Monoclinic TiCrNb2C4 from first principles

The starting structure is that of VNbC2 (R-3m), with V replaced by equal parts of Ti and Cr in one ordered arrangement.

Structure relaxed by PBEsol in the program VASP. Also run on that structure: r2SCAN (VASP) and MS1 (VASP). Relaxed separately: the machine-learned potential MACE-MPA-0.

Computing times, on virtual CPUs of a shared Intel Xeon server
Method | k-points | One run
PBEsol (VASP) | 12×12×7 | not given
r2SCAN (VASP) | 12×12×7 | not given
MS1 (VASP) | 12×12×7 | not given
MACE-MPA-0 | n/a | under 1 s on 1 CPU
PBEsol+DMFT (w2dynamics) | 12×12×6 | 38 min on 8 CPUs
One run is the wall time to compute the 8-atom cell from scratch, at fixed geometry with those k-points, plus any analysis of its bands, orbitals and charges, which differs between methods. DMFT's k-points and times are for primitive cells, which can have fewer atoms, and one run covers its bands and all the iterations of its loop.

The formation energy's elemental references include diamond-cubic C. MS1 is a meta-GGA “made simple”, with one fitted parameter. The density of states is a broadened average over interpolated bands, and can be 20% or more from the value at the Fermi level itself. The spins were started parallel, and another order may lie lower.

Formation energy (eV/atom): PBEsol gives −0.503, MACE-MPA-0 gives −0.468
Spin moment per atom (μB): PBEsol gives 0.19, r2SCAN gives 0.26, MS1 gives 0.26
Volume per atom (Å³): PBEsol gives 10.11, MACE-MPA-0 gives 10.37
Bulk modulus (GPa): MACE-MPA-0 gives 285
Density of states at E_F (states/eV per atom): PBEsol gives 0.41, r2SCAN gives 0.26, MS1 gives 0.25

It has no band gap in PBEsol, and the states at the Fermi level are mainly Cr d and Nb d. Dynamical mean-field theory (PBEsol+DMFT in w2dynamics; U = 4.5 eV and J = 0.7 eV on Cr d; U = 3 eV and J = 0.48 eV on Nb d; U = 3.7 eV and J = 0.57 eV on Ti d) describes the paramagnet at 600 K. Such results depend on U and J. The paramagnet is a metal whose quasiparticles are damped, so its mass enhancement is rough. It has a mass enhancement of 2.0 and unscreened d moments of up to 1.1 μB.

At 0 K, MACE-MPA-0 finds no imaginary vibration in a supercell of 64 atoms.

data_TiCrNb2C4
_symmetry_space_group_name_H-M 'C2/m'
_symmetry_Int_Tables_number 12
_cell_length_a 10.008
_cell_length_b 3.09
_cell_length_c 5.309
_cell_angle_alpha 90
_cell_angle_beta 99.92
_cell_angle_gamma 90
loop_
_atom_site_label
_atom_site_fract_x
_atom_site_fract_y
_atom_site_fract_z
C1 0.6201 0 0.3693
C2 0.1178 0 0.8785
Ti1 0 0 0.5
Cr1 0 0.5 0
Nb1 0.2499 0 0.248